Relaxed structures: ScBC

In ScBC, every Sc atom was replaced by Ti or Hf. Each began in the structure of ScBC, and the atoms and the lattice relaxed within its symmetry.

ScBC (P63/mmc), relaxed in LDA (GPAW):
{"group": "P6_3/mmc", "cell": {"a": 2.876, "c": 7.119}, "sites": [["B", "2c", "1/3", "2/3", 0.25], ["C", "2d", "1/3", "2/3", 0.75], ["Sc", "2a", 0, 0, 0]]}

ScBC (P63/mmc), relaxed in r2SCAN+D3(BJ)-ATM (our DFT code):
{"group": "P6_3/mmc", "cell": {"a": 2.903, "c": 7.284}, "sites": [["B", "2c", "1/3", "2/3", 0.25], ["C", "2d", "1/3", "2/3", 0.75], ["Sc", "2a", 0, 0, 0]]}

ScBC (P63/mmc), relaxed in rev-vdW-DF2 (CP2K):
{"group": "P6_3/mmc", "cell": {"a": 2.906, "c": 7.284}, "sites": [["B", "2c", "1/3", "2/3", 0.25], ["C", "2d", "1/3", "2/3", 0.75], ["Sc", "2a", 0, 0, 0]]}

TiBC (P63/mmc), relaxed in PBEsol (our DFT code):
{"group": "P6_3/mmc", "cell": {"a": 2.824, "c": 6.874}, "sites": [["B", "2c", "1/3", "2/3", 0.25], ["C", "2d", "1/3", "2/3", 0.75], ["Ti", "2a", 0, 0, 0]]}

TiBC (P63/mmc), relaxed in LDA (GPAW):
{"group": "P6_3/mmc", "cell": {"a": 2.805, "c": 6.819}, "sites": [["B", "2c", "1/3", "2/3", 0.25], ["C", "2d", "1/3", "2/3", 0.75], ["Ti", "2a", 0, 0, 0]]}

TiBC (P63/mmc), relaxed in r2SCAN+D3(BJ)-ATM (our DFT code):
{"group": "P6_3/mmc", "cell": {"a": 2.811, "c": 7.052}, "sites": [["B", "2c", "1/3", "2/3", 0.25], ["C", "2d", "1/3", "2/3", 0.75], ["Ti", "2a", 0, 0, 0]]}

HfBC (P63/mmc), relaxed in PBEsol (our DFT code):
{"group": "P6_3/mmc", "cell": {"a": 2.931, "c": 7.423}, "sites": [["B", "2c", "1/3", "2/3", 0.25], ["C", "2d", "1/3", "2/3", 0.75], ["Hf", "2a", 0, 0, 0]]}

HfBC (P63/mmc), relaxed in LDA (GPAW):
{"group": "P6_3/mmc", "cell": {"a": 2.909, "c": 7.375}, "sites": [["B", "2c", "1/3", "2/3", 0.25], ["C", "2d", "1/3", "2/3", 0.75], ["Hf", "2a", 0, 0, 0]]}

HfBC (P63/mmc), relaxed in r2SCAN+D3(BJ)-ATM (our DFT code):
{"group": "P6_3/mmc", "cell": {"a": 2.924, "c": 7.565}, "sites": [["B", "2c", "1/3", "2/3", 0.25], ["C", "2d", "1/3", "2/3", 0.75], ["Hf", "2a", 0, 0, 0]]}

HfBC (P63/mmc), relaxed in rev-vdW-DF2 (CP2K):
{"group": "P6_3/mmc", "cell": {"a": 2.938, "c": 7.493}, "sites": [["B", "2c", "1/3", "2/3", 0.25], ["C", "2d", "1/3", "2/3", 0.75], ["Hf", "2a", 0, 0, 0]]}

TiBC (P63/mmc), held on the lattice of ScBC, relaxed in r2SCAN (our DFT code):
{"group": "P6_3/mmc", "cell": {"a": 2.909, "c": 7.315}, "sites": [["B", "2c", "1/3", "2/3", 0.25], ["C", "2d", "1/3", "2/3", 0.75], ["Ti", "2a", 0, 0, 0]]}

TiBC (P63/mmc), held on the lattice of ScBC, relaxed in PBEsol (our DFT code):
{"group": "P6_3/mmc", "cell": {"a": 2.9, "c": 7.191}, "sites": [["B", "2c", "1/3", "2/3", 0.25], ["C", "2d", "1/3", "2/3", 0.75], ["Ti", "2a", 0, 0, 0]]}

TiBC (P63/mmc), held on the lattice of ScBC, relaxed in LDA (GPAW):
{"group": "P6_3/mmc", "cell": {"a": 2.876, "c": 7.119}, "sites": [["B", "2c", "1/3", "2/3", 0.25], ["C", "2d", "1/3", "2/3", 0.75], ["Ti", "2a", 0, 0, 0]]}

TiBC (P63/mmc), held on the lattice of ScBC, relaxed in r2SCAN+D3(BJ)-ATM (our DFT code):
{"group": "P6_3/mmc", "cell": {"a": 2.903, "c": 7.284}, "sites": [["B", "2c", "1/3", "2/3", 0.25], ["C", "2d", "1/3", "2/3", 0.75], ["Ti", "2a", 0, 0, 0]]}
